Computed properties of BaSrTiRuO6 (P4/mmm)

BaSrTiRuO6 was derived from Sr2TiRuO6 (P4/mmm; itself made from SrTiO3 by substitution) by making a 2 + 2 superlattice of Sr and Ba (001) planes.

Method
Structure relaxed by PBE in the program VASP. Relaxed separately: the machine-learned potential SevenNet-0.

Computing times, on virtual CPUs of a shared server
Method | k-points | One run
PBE (VASP) | 7×7×2 | 3.8 min on 12 CPUs
SevenNet-0 | n/a | 1.1 s on 1 CPU
One run is the wall time to compute the 20-atom cell from scratch, at fixed geometry with those k-points, plus any analysis of its bands, orbitals and charges, which differs between methods.

In a related crystal, the spin moment per atom still moved on a denser k-mesh. PBE often misses the gap of magnetic compounds like this one. Bulk BaSrTiRuO6 (2 + 2 superlattice) was computed with parallel spins. At its relaxed geometry under PBE, one antiparallel start ends within 15 meV per magnetic atom, so the true order is left open. A review of the runs doubts the spin moment per atom from PBE (VASP), as the k-mesh, or the interpolation on it, may be too coarse.

Structure
The crystal is tetragonal (P4/mmm). Its primitive cell in extended XYZ format, in Å:
20
Lattice="3.9827 0 0 0 3.9827 0 0 0 16.0234" pbc="T T T"
O 1.991 1.991 6.004
O 1.991 1.991 14.083
O 1.991 0 3.886
O 1.991 0 12.137
O 0 1.991 3.886
O 0 1.991 12.137
O 1.991 1.991 1.94
O 1.991 1.991 10.02
O 1.991 0 0
O 1.991 0 8.012
O 0 1.991 0
O 0 1.991 8.012
Ti 1.991 1.991 0
Ti 1.991 1.991 8.012
Ba 0 0 5.973
Ba 0 0 10.051
Sr 0 0 14.091
Sr 0 0 1.932
Ru 1.991 1.991 3.939
Ru 1.991 1.991 12.084

Properties
Formation energy (eV/atom): PBE gives −2.453, SevenNet-0 gives −2.470
Spin moment per atom (μB): PBE gives 0.11
Volume per atom (Å³): PBE gives 12.71, SevenNet-0 gives 12.82
Bulk modulus (GPa): SevenNet-0 gives 152

It has no band gap in PBE, and the states at the Fermi level are mainly Ru d and O p.

Stability
At 0 K, SevenNet-0 finds it unstable, with imaginary vibration at the zone centre (down to 122i cm⁻¹).